Relaxed structures: RuSi

The amount of Pd in RuSi was varied, by putting it in place of one Si atom in cells of 32, 16 and 8 atoms. In each cell the atoms and the lattice relaxed.

RuSi (P213), relaxed in AM05 (ABINIT):
{"group": "P2_13", "cell": {"a": 4.677}, "sites": [["Ru", "4a", 0.1174, 0.1174, 0.1174], ["Si", "4a", 0.0889, 0.5889, 0.9111]]}

Pd substituting for Si in RuSi (P213), 6.25% Pd, relaxed in r2SCAN (our DFT code):
{"group": "R3", "cell": {"a": 13.286, "c": 8.24}, "sites": [["Pd", "3a", 0, 0, 0.6047], ["Ru", "3a", 0, 0, 0.9095], ["Ru", "9b", 0.0002, 0.4989, 0.8768], ["Ru", "9b", 0.0398, 0.7053, 0.7077], ["Ru", "9b", 0.0459, 0.2104, 0.7104], ["Ru", "9b", 0.1274, 0.007, 0.3628], ["Ru", "9b", 0.1615, 0.4527, 0.7059], ["Si", "9b", 0.0251, 0.8867, 0.1326], ["Si", "9b", 0.0257, 0.3895, 0.1355], ["Si", "9b", 0.0289, 0.8135, 0.4751], ["Si", "9b", 0.1661, 0.8309, 0.9218], ["Si", "9b", 0.1925, 0.1384, 0.7999]]}

Pd substituting for Si in RuSi (P213), 6.25% Pd, relaxed in PBEsol (our DFT code):
{"group": "R3", "cell": {"a": 13.233, "c": 8.218}, "sites": [["Pd", "3a", 0, 0, 0.6033], ["Ru", "3a", 0, 0, 0.9088], ["Ru", "9b", 0.0002, 0.4993, 0.8788], ["Ru", "9b", 0.0405, 0.7047, 0.7072], ["Ru", "9b", 0.0464, 0.2098, 0.7102], ["Ru", "9b", 0.1287, 0.0085, 0.362], ["Ru", "9b", 0.1604, 0.4523, 0.7051], ["Si", "9b", 0.0244, 0.8861, 0.133], ["Si", "9b", 0.0253, 0.3891, 0.1357], ["Si", "9b", 0.0296, 0.8144, 0.4749], ["Si", "9b", 0.1661, 0.8311, 0.9228], ["Si", "9b", 0.1925, 0.1389, 0.7995]]}

Pd substituting for Si in RuSi (P213), 12.5% Pd, relaxed in r2SCAN (our DFT code):
{"group": "R3", "cell": {"a": 6.641, "c": 16.594}, "sites": [["Pd", "3a", 0, 0, 0.1953], ["Ru", "3a", 0, 0, 0.0421], ["Ru", "3a", 0, 0, 0.5634], ["Ru", "9b", 0.0224, 0.2521, 0.3179], ["Ru", "9b", 0.0887, 0.4212, 0.48], ["Si", "3a", 0, 0, 0.7058], ["Si", "9b", 0.1013, 0.7058, 0.5983], ["Si", "9b", 0.1053, 0.7258, 0.1016]]}

Pd substituting for Si in RuSi (P213), 12.5% Pd, relaxed in PBEsol (our DFT code):
{"group": "R3", "cell": {"a": 6.616, "c": 16.54}, "sites": [["Pd", "3a", 0, 0, 0.1956], ["Ru", "3a", 0, 0, 0.0422], ["Ru", "3a", 0, 0, 0.5624], ["Ru", "9b", 0.001, 0.2455, 0.8136], ["Ru", "9b", 0.0242, 0.2533, 0.318], ["Si", "3a", 0, 0, 0.7053], ["Si", "9b", 0.1003, 0.7047, 0.5982], ["Si", "9b", 0.1049, 0.725, 0.1017]]}

Pd substituting for Si in RuSi (P213), 25% Pd, relaxed in r2SCAN (our DFT code):
{"group": "R3", "cell": {"a": 6.646, "c": 8.444}, "sites": [["Pd", "3a", 0, 0, 0.3922], ["Ru", "3a", 0, 0, 0.0915], ["Ru", "9b", 0.1008, 0.6754, 0.3004], ["Si", "9b", 0.0486, 0.4342, 0.5383]]}

Pd substituting for Si in RuSi (P213), 25% Pd, relaxed in PBEsol (our DFT code):
{"group": "R3", "cell": {"a": 6.618, "c": 8.417}, "sites": [["Pd", "3a", 0, 0, 0.3926], ["Ru", "3a", 0, 0, 0.0915], ["Ru", "9b", 0.1016, 0.6777, 0.3007], ["Si", "9b", 0.049, 0.4336, 0.5379]]}

Pd substituting for Si in RuSi (P213), 25% Pd, relaxed in AM05 (ABINIT):
{"group": "R3", "cell": {"a": 6.603, "c": 8.396}, "sites": [["Pd", "3a", 0, 0, 0.3929], ["Ru", "3a", 0, 0, 0.0914], ["Ru", "9b", 0.1021, 0.6792, 0.301], ["Si", "9b", 0.0499, 0.4334, 0.5376]]}
